Relaxed structures: YRu

In YRu, every Y atom was replaced by La or Lu. Each began in the structure of YRu, and the atoms and the lattice relaxed within its symmetry.

YRu (Pm-3m), relaxed in rev-vdW-DF2 (VASP):
{"group": "Pm-3m", "cell": {"a": 3.379}, "sites": [["Ru", "1b", 0.5, 0.5, 0.5], ["Y", "1a", 0, 0, 0]]}

YRu (Pm-3m), relaxed in OFR2 (VASP):
{"group": "Pm-3m", "cell": {"a": 3.37}, "sites": [["Ru", "1b", 0.5, 0.5, 0.5], ["Y", "1a", 0, 0, 0]]}

YRu (Pm-3m), relaxed in r2SCAN+SOC (our DFT code):
{"group": "Pm-3m", "cell": {"a": 3.393}, "sites": [["Ru", "1b", 0.5, 0.5, 0.5], ["Y", "1a", 0, 0, 0]]}

YRu (Pm-3m), relaxed in HSEsol+SOC (our DFT code):
{"group": "Pm-3m", "cell": {"a": 3.35}, "sites": [["Ru", "1b", 0.5, 0.5, 0.5], ["Y", "1a", 0, 0, 0]]}

LaRu (Pm-3m), relaxed in PBEsol (our DFT code):
{"group": "Pm-3m", "cell": {"a": 3.5}, "sites": [["La", "1a", 0, 0, 0], ["Ru", "1b", 0.5, 0.5, 0.5]]}

LaRu (Pm-3m), relaxed in rev-vdW-DF2 (VASP):
{"group": "Pm-3m", "cell": {"a": 3.534}, "sites": [["La", "1a", 0, 0, 0], ["Ru", "1b", 0.5, 0.5, 0.5]]}

LaRu (Pm-3m), relaxed in OFR2 (VASP):
{"group": "Pm-3m", "cell": {"a": 3.517}, "sites": [["La", "1a", 0, 0, 0], ["Ru", "1b", 0.5, 0.5, 0.5]]}

LaRu (Pm-3m), relaxed in r2SCAN+SOC (our DFT code):
{"group": "Pm-3m", "cell": {"a": 3.549}, "sites": [["La", "1a", 0, 0, 0], ["Ru", "1b", 0.5, 0.5, 0.5]]}

LaRu (Pm-3m), relaxed in HSE06 (our DFT code):
{"group": "Pm-3m", "cell": {"a": 3.545}, "sites": [["La", "1a", 0, 0, 0], ["Ru", "1b", 0.5, 0.5, 0.5]]}

LaRu (Pm-3m), relaxed in HSEsol+SOC (our DFT code):
{"group": "Pm-3m", "cell": {"a": 3.509}, "sites": [["La", "1a", 0, 0, 0], ["Ru", "1b", 0.5, 0.5, 0.5]]}

LuRu (Pm-3m), relaxed in r2SCAN (our DFT code):
{"group": "Pm-3m", "cell": {"a": 3.312}, "sites": [["Lu", "1a", 0, 0, 0], ["Ru", "1b", 0.5, 0.5, 0.5]]}

LuRu (Pm-3m), relaxed in rev-vdW-DF2 (VASP):
{"group": "Pm-3m", "cell": {"a": 3.31}, "sites": [["Lu", "1a", 0, 0, 0], ["Ru", "1b", 0.5, 0.5, 0.5]]}

LuRu (Pm-3m), relaxed in OFR2 (VASP):
{"group": "Pm-3m", "cell": {"a": 3.296}, "sites": [["Lu", "1a", 0, 0, 0], ["Ru", "1b", 0.5, 0.5, 0.5]]}

LuRu (Pm-3m), relaxed in r2SCAN+SOC (our DFT code):
{"group": "Pm-3m", "cell": {"a": 3.309}, "sites": [["Lu", "1a", 0, 0, 0], ["Ru", "1b", 0.5, 0.5, 0.5]]}

LuRu (Pm-3m), relaxed in HSE06 (our DFT code):
{"group": "Pm-3m", "cell": {"a": 3.326}, "sites": [["Lu", "1a", 0, 0, 0], ["Ru", "1b", 0.5, 0.5, 0.5]]}

LuRu (Pm-3m), relaxed in HSEsol+SOC (our DFT code):
{"group": "Pm-3m", "cell": {"a": 3.287}, "sites": [["Lu", "1a", 0, 0, 0], ["Ru", "1b", 0.5, 0.5, 0.5]]}

LaRu (Pm-3m), held on the lattice of YRu, relaxed in r2SCAN (our DFT code):
{"group": "Pm-3m", "cell": {"a": 3.392}, "sites": [["La", "1a", 0, 0, 0], ["Ru", "1b", 0.5, 0.5, 0.5]]}

LaRu (Pm-3m), held on the lattice of YRu, relaxed in PBEsol (our DFT code):
{"group": "Pm-3m", "cell": {"a": 3.356}, "sites": [["La", "1a", 0, 0, 0], ["Ru", "1b", 0.5, 0.5, 0.5]]}

LaRu (Pm-3m), held on the lattice of YRu, relaxed in rev-vdW-DF2 (VASP):
{"group": "Pm-3m", "cell": {"a": 3.379}, "sites": [["La", "1a", 0, 0, 0], ["Ru", "1b", 0.5, 0.5, 0.5]]}

LaRu (Pm-3m), held on the lattice of YRu, relaxed in OFR2 (VASP):
{"group": "Pm-3m", "cell": {"a": 3.37}, "sites": [["La", "1a", 0, 0, 0], ["Ru", "1b", 0.5, 0.5, 0.5]]}

LaRu (Pm-3m), held on the lattice of YRu, relaxed in r2SCAN+SOC (our DFT code):
{"group": "Pm-3m", "cell": {"a": 3.393}, "sites": [["La", "1a", 0, 0, 0], ["Ru", "1b", 0.5, 0.5, 0.5]]}

LaRu (Pm-3m), held on the lattice of YRu, relaxed in HSE06 (our DFT code):
{"group": "Pm-3m", "cell": {"a": 3.384}, "sites": [["La", "1a", 0, 0, 0], ["Ru", "1b", 0.5, 0.5, 0.5]]}

LaRu (Pm-3m), held on the lattice of YRu, relaxed in HSEsol+SOC (our DFT code):
{"group": "Pm-3m", "cell": {"a": 3.35}, "sites": [["La", "1a", 0, 0, 0], ["Ru", "1b", 0.5, 0.5, 0.5]]}
